VPt2Se6 (C2/m)

The starting structure is that of PtSe2 (P-3m1), with 1/3 of the Pt replaced by V in one ordered arrangement.

PBE+D3(BJ): plane-wave DFT (GPAW), gave the structure

Computing times, on virtual CPUs of a shared server
Method | k-points | One run
PBE+D3(BJ) (GPAW) | 8×6×8 | 9 min on 8 CPUs
One run is the wall time to compute the 9-atom cell from scratch, at fixed geometry with those k-points, plus any analysis of its bands, orbitals and charges, which differs between methods.

The density of states is a broadened average over interpolated bands, and can be 20% or more from the value at the Fermi level itself. The spins were started parallel, and another order may lie lower.

Property | PBE+D3(BJ)
Formation energy (eV/atom) | −0.407
Spin moment per atom (μB) | 0.16
Volume per atom (Å³) | 20.00
Density of states at E_F (states/eV per atom) | 0.46

It has no band gap in PBE+D3(BJ), and the states at the Fermi level are mainly V d and Se p.

The crystal is monoclinic (C2/m). Its primitive cell in fractional coordinates:
a, b, c = 3.658, 5.164, 9.703 Å; α, β, γ = 90.29°, 100.87°, 90°
V 0 0 0
Se 0.447 0.2745 0.8939
Se 0.8887 0.736 0.7774
Se 0.7772 0.2588 0.5545
Se 0.2228 0.7412 0.4455
Se 0.1113 0.264 0.2226
Se 0.553 0.7255 0.1061
Pt 0.3347 0.0034 0.6694
Pt 0.6653 0.9966 0.3306